Relaxed structures: GeSb2Te4

Shear strain was applied to GeSb2Te4 between [1-100] and [0001]. The strain is the decrease of the right angle between them, in hundredths of a radian. Only the atoms relaxed in the strained cells.

GeSb2Te4 (R3m), relaxed in optB86b-vdW (VASP):
{"group": "R3m", "cell": {"a": 4.245, "c": 42.51}, "sites": [["Ge", "3a", 0, 0, 0.9956], ["Sb", "3a", 0, 0, 0.5152], ["Sb", "3a", 0, 0, 0.7538], ["Te", "3a", 0, 0, 0.1339], ["Te", "3a", 0, 0, 0.3788], ["Te", "3a", 0, 0, 0.6283], ["Te", "3a", 0, 0, 0.8894]]}

GeSb2Te4 (R3m), +0.75% shear strain between [1-100] and [0001], relaxed in rVV10 (our DFT code):
{"group": "Cm", "cell": {"a": 7.482, "b": 4.32, "c": 14.601, "beta": 99.41}, "sites": [["Ge", "2a", 0.0033, 0, 0.0167], ["Sb", "2a", 0.2455, 0, 0.7377], ["Sb", "2a", 0.4869, 0, 0.4535], ["Te", "2a", 0.1155, 0, 0.3328], ["Te", "2a", 0.1183, 0.5, 0.8604], ["Te", "2a", 0.3673, 0.5, 0.5978], ["Te", "2a", 0.3684, 0, 0.1164]]}

GeSb2Te4 (R3m), +0.75% shear strain between [1-100] and [0001], relaxed in optB86b-vdW (VASP):
{"group": "Cm", "cell": {"a": 7.352, "b": 4.245, "c": 14.368, "beta": 99.39}, "sites": [["Ge", "2a", 0.002, 0, 0.0129], ["Sb", "2a", 0.246, 0, 0.7388], ["Sb", "2a", 0.4873, 0, 0.4546], ["Te", "2a", 0.1151, 0, 0.3318], ["Te", "2a", 0.1194, 0.5, 0.8637], ["Te", "2a", 0.3675, 0.5, 0.5985], ["Te", "2a", 0.3679, 0, 0.115]]}

GeSb2Te4 (R3m), +1.5% shear strain between [1-100] and [0001], relaxed in rVV10 (our DFT code):
{"group": "Cm", "cell": {"a": 7.482, "b": 4.32, "c": 14.583, "beta": 98.99}, "sites": [["Ge", "2a", 0.0013, 0, 0.0166], ["Sb", "2a", 0.245, 0, 0.7377], ["Sb", "2a", 0.4892, 0, 0.4535], ["Te", "2a", 0.1163, 0.5, 0.8604], ["Te", "2a", 0.1199, 0, 0.3329], ["Te", "2a", 0.3649, 0, 0.1163], ["Te", "2a", 0.3685, 0.5, 0.5978]]}

GeSb2Te4 (R3m), +1.5% shear strain between [1-100] and [0001], relaxed in optB86b-vdW (VASP):
{"group": "Cm", "cell": {"a": 7.352, "b": 4.245, "c": 14.35, "beta": 98.97}, "sites": [["Ge", "2a", 0.4998, 0.5, 0.0129], ["Sb", "2a", 0.2456, 0, 0.7388], ["Sb", "2a", 0.4897, 0, 0.4546], ["Te", "2a", 0.1176, 0.5, 0.8637], ["Te", "2a", 0.1195, 0, 0.3318], ["Te", "2a", 0.3642, 0, 0.1149], ["Te", "2a", 0.3688, 0.5, 0.5985]]}

GeSb2Te4 (R3m), +2.25% shear strain between [1-100] and [0001], relaxed in rVV10 (our DFT code):
{"group": "Cm", "cell": {"a": 7.483, "b": 4.32, "c": 14.565, "beta": 98.57}, "sites": [["Ge", "2a", 0.4995, 0.5, 0.0166], ["Sb", "2a", 0.2445, 0, 0.7377], ["Sb", "2a", 0.4913, 0, 0.4536], ["Te", "2a", 0.1144, 0.5, 0.8604], ["Te", "2a", 0.124, 0, 0.333], ["Te", "2a", 0.3617, 0, 0.1162], ["Te", "2a", 0.3696, 0.5, 0.5979]]}

GeSb2Te4 (R3m), +2.25% shear strain between [1-100] and [0001], relaxed in optB86b-vdW (VASP):
{"group": "Cm", "cell": {"a": 7.353, "b": 4.245, "c": 14.333, "beta": 98.55}, "sites": [["Ge", "2a", 0.4977, 0.5, 0.0128], ["Sb", "2a", 0.2453, 0, 0.7388], ["Sb", "2a", 0.4919, 0, 0.4547], ["Te", "2a", 0.1157, 0.5, 0.8637], ["Te", "2a", 0.1238, 0, 0.3319], ["Te", "2a", 0.3608, 0, 0.1148], ["Te", "2a", 0.3699, 0.5, 0.5986]]}

GeSb2Te4 (R3m), +2.25% shear strain between [1-100] and [0001], relaxed in LDA (CP2K):
{"group": "Cm", "cell": {"a": 7.263, "b": 4.193, "c": 14.072, "beta": 98.62}, "sites": [["Ge", "2a", 0.497, 0.5, 0.0118], ["Sb", "2a", 0.2458, 0, 0.7401], ["Sb", "2a", 0.4921, 0, 0.4544], ["Te", "2a", 0.1166, 0.5, 0.8662], ["Te", "2a", 0.1235, 0, 0.3305], ["Te", "2a", 0.3599, 0, 0.1135], ["Te", "2a", 0.3701, 0.5, 0.5988]]}
